Relaxed structures: CaBi2Pb

A uniaxial stress strained CaBi2Pb along [100]. Positive strain is tensile. The atoms and the rest of the lattice relaxed, so that the only stress is the imposed one.

CaBi2Pb (P4/mmm), relaxed in r2SCAN (VASP):
{"group": "P4/mmm", "cell": {"a": 5.148, "c": 4.632}, "sites": [["Bi", "2e", 0, 0.5, 0.5], ["Ca", "1a", 0, 0, 0], ["Pb", "1c", 0.5, 0.5, 0]]}

CaBi2Pb (P4/mmm), relaxed in LDA (GPAW):
{"group": "P4/mmm", "cell": {"a": 4.973, "c": 4.607}, "sites": [["Bi", "2e", 0, 0.5, 0.5], ["Ca", "1a", 0, 0, 0], ["Pb", "1c", 0.5, 0.5, 0]]}

CaBi2Pb (P4/mmm), relaxed in TPSS (VASP):
{"group": "P4/mmm", "cell": {"a": 5.115, "c": 4.676}, "sites": [["Bi", "2e", 0, 0.5, 0.5], ["Ca", "1a", 0, 0, 0], ["Pb", "1c", 0.5, 0.5, 0]]}

CaBi2Pb (P4/mmm), -0.5% uniaxial strain along [100], relaxed in r2SCAN (VASP):
{"group": "Pmmm", "cell": {"a": 4.638, "b": 5.123, "c": 5.164}, "sites": [["Bi", "1d", 0.5, 0, 0.5], ["Bi", "1f", 0.5, 0.5, 0], ["Ca", "1a", 0, 0, 0], ["Pb", "1g", 0, 0.5, 0.5]]}

CaBi2Pb (P4/mmm), -0.5% uniaxial strain along [100], relaxed in PBEsol (ABINIT):
{"group": "Pmmm", "cell": {"a": 4.686, "b": 5.0, "c": 5.039}, "sites": [["Bi", "1d", 0.5, 0, 0.5], ["Bi", "1f", 0.5, 0.5, 0], ["Ca", "1a", 0, 0, 0], ["Pb", "1g", 0, 0.5, 0.5]]}

CaBi2Pb (P4/mmm), -0.5% uniaxial strain along [100], relaxed in LDA (GPAW):
{"group": "Pmmm", "cell": {"a": 4.612, "b": 4.948, "c": 4.99}, "sites": [["Bi", "1d", 0.5, 0, 0.5], ["Bi", "1f", 0.5, 0.5, 0], ["Ca", "1a", 0, 0, 0], ["Pb", "1g", 0, 0.5, 0.5]]}

CaBi2Pb (P4/mmm), -0.5% uniaxial strain along [100], relaxed in TPSS (VASP):
{"group": "Pmmm", "cell": {"a": 4.684, "b": 5.09, "c": 5.128}, "sites": [["Bi", "1d", 0.5, 0, 0.5], ["Bi", "1f", 0.5, 0.5, 0], ["Ca", "1a", 0, 0, 0], ["Pb", "1g", 0, 0.5, 0.5]]}

CaBi2Pb (P4/mmm), +0.5% uniaxial strain along [100], relaxed in r2SCAN (VASP):
{"group": "Pmmm", "cell": {"a": 4.627, "b": 5.132, "c": 5.175}, "sites": [["Bi", "1d", 0.5, 0, 0.5], ["Bi", "1f", 0.5, 0.5, 0], ["Ca", "1a", 0, 0, 0], ["Pb", "1g", 0, 0.5, 0.5]]}

CaBi2Pb (P4/mmm), +0.5% uniaxial strain along [100], relaxed in PBEsol (ABINIT):
{"group": "Pmmm", "cell": {"a": 4.672, "b": 5.012, "c": 5.051}, "sites": [["Bi", "1d", 0.5, 0, 0.5], ["Bi", "1f", 0.5, 0.5, 0], ["Ca", "1a", 0, 0, 0], ["Pb", "1g", 0, 0.5, 0.5]]}

CaBi2Pb (P4/mmm), +0.5% uniaxial strain along [100], relaxed in LDA (GPAW):
{"group": "Pmmm", "cell": {"a": 4.602, "b": 4.956, "c": 4.998}, "sites": [["Bi", "1d", 0.5, 0, 0.5], ["Bi", "1f", 0.5, 0.5, 0], ["Ca", "1a", 0, 0, 0], ["Pb", "1g", 0, 0.5, 0.5]]}

CaBi2Pb (P4/mmm), +0.5% uniaxial strain along [100], relaxed in TPSS (VASP):
{"group": "Pmmm", "cell": {"a": 4.669, "b": 5.102, "c": 5.141}, "sites": [["Bi", "1d", 0.5, 0, 0.5], ["Bi", "1f", 0.5, 0.5, 0], ["Ca", "1a", 0, 0, 0], ["Pb", "1g", 0, 0.5, 0.5]]}

CaBi2Pb (P4/mmm), +1% uniaxial strain along [100], relaxed in r2SCAN (VASP):
{"group": "Pmmm", "cell": {"a": 4.624, "b": 5.116, "c": 5.2}, "sites": [["Bi", "1d", 0.5, 0, 0.5], ["Bi", "1f", 0.5, 0.5, 0], ["Ca", "1a", 0, 0, 0], ["Pb", "1g", 0, 0.5, 0.5]]}

CaBi2Pb (P4/mmm), +1% uniaxial strain along [100], relaxed in PBEsol (ABINIT):
{"group": "Pmmm", "cell": {"a": 4.664, "b": 4.997, "c": 5.076}, "sites": [["Bi", "1d", 0.5, 0, 0.5], ["Bi", "1f", 0.5, 0.5, 0], ["Ca", "1a", 0, 0, 0], ["Pb", "1g", 0, 0.5, 0.5]]}

CaBi2Pb (P4/mmm), +1% uniaxial strain along [100], relaxed in LDA (GPAW):
{"group": "Pmmm", "cell": {"a": 4.597, "b": 4.939, "c": 5.022}, "sites": [["Bi", "1d", 0.5, 0, 0.5], ["Bi", "1f", 0.5, 0.5, 0], ["Ca", "1a", 0, 0, 0], ["Pb", "1g", 0, 0.5, 0.5]]}

CaBi2Pb (P4/mmm), +1% uniaxial strain along [100], relaxed in TPSS (VASP):
{"group": "Pmmm", "cell": {"a": 4.657, "b": 5.093, "c": 5.167}, "sites": [["Bi", "1d", 0.5, 0, 0.5], ["Bi", "1f", 0.5, 0.5, 0], ["Ca", "1a", 0, 0, 0], ["Pb", "1g", 0, 0.5, 0.5]]}

CaBi2Pb (P4/mmm), +1% uniaxial strain along [100], other dimensions held, relaxed in r2SCAN (VASP):
{"group": "Pmmm", "cell": {"a": 4.632, "b": 5.149, "c": 5.2}, "sites": [["Bi", "1d", 0.5, 0, 0.5], ["Bi", "1f", 0.5, 0.5, 0], ["Ca", "1a", 0, 0, 0], ["Pb", "1g", 0, 0.5, 0.5]]}

CaBi2Pb (P4/mmm), +1% uniaxial strain along [100], other dimensions held, relaxed in PBEsol (ABINIT):
{"group": "Pmmm", "cell": {"a": 4.678, "b": 5.025, "c": 5.076}, "sites": [["Bi", "1d", 0.5, 0, 0.5], ["Bi", "1f", 0.5, 0.5, 0], ["Ca", "1a", 0, 0, 0], ["Pb", "1g", 0, 0.5, 0.5]]}

CaBi2Pb (P4/mmm), +1% uniaxial strain along [100], other dimensions held, relaxed in LDA (GPAW):
{"group": "Pmmm", "cell": {"a": 4.607, "b": 4.973, "c": 5.022}, "sites": [["Bi", "1d", 0.5, 0, 0.5], ["Bi", "1f", 0.5, 0.5, 0], ["Ca", "1a", 0, 0, 0], ["Pb", "1g", 0, 0.5, 0.5]]}

CaBi2Pb (P4/mmm), +1% uniaxial strain along [100], other dimensions held, relaxed in TPSS (VASP):
{"group": "Pmmm", "cell": {"a": 4.676, "b": 5.116, "c": 5.167}, "sites": [["Bi", "1d", 0.5, 0, 0.5], ["Bi", "1f", 0.5, 0.5, 0], ["Ca", "1a", 0, 0, 0], ["Pb", "1g", 0, 0.5, 0.5]]}
